AgCu15Al4 (P4/mmm)

The starting structure is a calculated one from the Alexandria database (agm006031052).

Our DFT code relaxed the cell in r2SCAN, with our DFT code's soft PAW datasets, plane waves to 500 eV, Gaussian smearing of 0.1 eV. A copy was also relaxed with PBEsol (our DFT code), the machine-learned potential PET-OMat-S and the hybrid HSE06 (our DFT code).

Computing times, on virtual CPUs of a shared AMD EPYC server
Method | k-points | One run
r2SCAN (our DFT code) | 9×9×2 | 1.7 min on 1 CPU
r2SCAN (VASP) | 9×9×2 | not given
PBEsol (our DFT code) | 9×9×2 | 84 s on 1 CPU
MS-B86bl (VASP) | 9×9×2 | not given
r2SCAN+D4 (our DFT code) | 9×9×2 | 78 s on 1 CPU
HSE06 (our DFT code) | 9×9×2 | 80 s on 16 CPUs
PET-OMat-S | n/a | under 1 s on 1 CPU
One run is the wall time to compute the 20-atom cell from scratch, at fixed geometry with those k-points, plus any analysis of its bands, orbitals and charges, which differs between methods.

HSE06 tends to make a metal's bands too wide and its moments too large, so a GGA is often nearer to measurement. The density of states is a broadened average over interpolated bands, and can be 20% or more from the value at the Fermi level itself.

The crystal is tetragonal (P4/mmm). Its primitive cell in extended XYZ format, in Å:
20
Lattice="3.6469 0 0 0 3.6469 0 0 0 18.4256" pbc="T T T"
Al 1.823 1.823 3.732
Al 1.823 1.823 14.693
Al 1.823 1.823 7.394
Al 1.823 1.823 11.032
Cu 0 0 0
Cu 0 1.823 9.213
Cu 1.823 0 9.213
Cu 0 0 3.759
Cu 0 0 14.667
Cu 0 0 7.384
Cu 0 0 11.042
Cu 0 1.823 1.941
Cu 0 1.823 16.485
Cu 1.823 0 1.941
Cu 1.823 0 16.485
Cu 0 1.823 5.567
Cu 0 1.823 12.858
Cu 1.823 0 5.567
Cu 1.823 0 12.858
Ag 1.823 1.823 0

Method | Formation energy (eV/atom) | Bulk modulus (GPa) | Density of states within 0.4 eV of E_F (states/eV per atom)
r2SCAN | −0.131 | n/a | 0.30
PBEsol | −0.137 | 152 | 0.31
PET-OMat-S | −0.132 | 126 | n/a
HSE06 | −0.134 | 126 | 0.24

At 0 K, PBEsol finds no imaginary vibration at the zone centre.